Relaxed structures: Al2PAs

Superlattices of Al2PAs and Ga2PAs were built with (0001) interfaces. Each has n planes of Al and then n of Ga, and n was varied. Indices refer to the conventional cell of the ordered crystal (R3m). On the cubic axes of the simpler crystal in which P and As aren't told apart, (0001) is of the type {111}. Each stands free: its atoms and lattice relaxed, so the two kinds of layer share one in-plane lattice. The two pure crystals are given unstrained, in the same structure.

AlGaPAs (R3m), 1 + 1 superlattice, relaxed in PBEsol:
{"group": "R3m", "cell": {"a": 3.931, "c": 19.263}, "sites": [["Al", "3a", 0, 0, 0.5024], ["As", "3a", 0, 0, 0.1248], ["Ga", "3a", 0, 0, 0.9977], ["P", "3a", 0, 0, 0.6252]]}

AlGaPAs (R3m), 2 + 2 superlattice, relaxed in PBEsol:
{"group": "R3m", "cell": {"a": 3.936, "c": 38.456}, "sites": [["Al", "3a", 0, 0, 0.4988], ["Al", "3a", 0, 0, 0.751], ["As", "3a", 0, 0, 0.0623], ["As", "3a", 0, 0, 0.5626], ["Ga", "3a", 0, 0, 0.2514], ["Ga", "3a", 0, 0, 0.9986], ["P", "3a", 0, 0, 0.3126], ["P", "3a", 0, 0, 0.8127]]}

AlGaPAs (P3m1), 3 + 3 superlattice, relaxed in PBEsol:
{"group": "P3m1", "cell": {"a": 3.932, "c": 19.255}, "sites": [["Al", "1a", 0, 0, 0.4971], ["Al", "1b", "1/3", "2/3", 0.8314], ["Al", "1c", "2/3", "1/3", 0.669], ["As", "1a", 0, 0, 0.8758], ["As", "1b", "1/3", "2/3", 0.2082], ["As", "1c", "2/3", "1/3", 0.5417], ["Ga", "1a", 0, 0, 0.003], ["Ga", "1b", "1/3", "2/3", 0.3352], ["Ga", "1c", "2/3", "1/3", 0.1642], ["P", "1a", 0, 0, 0.3742], ["P", "1b", "1/3", "2/3", 0.7082], ["P", "1c", "2/3", "1/3", 0.0419]]}

Ga2PAs (R3m), relaxed in PBEsol:
{"group": "R3m", "cell": {"a": 3.923, "c": 19.224}, "sites": [["As", "3a", 0, 0, 0.8752], ["Ga", "3a", 0, 0, 0.0025], ["Ga", "3a", 0, 0, 0.4974], ["P", "3a", 0, 0, 0.3749]]}
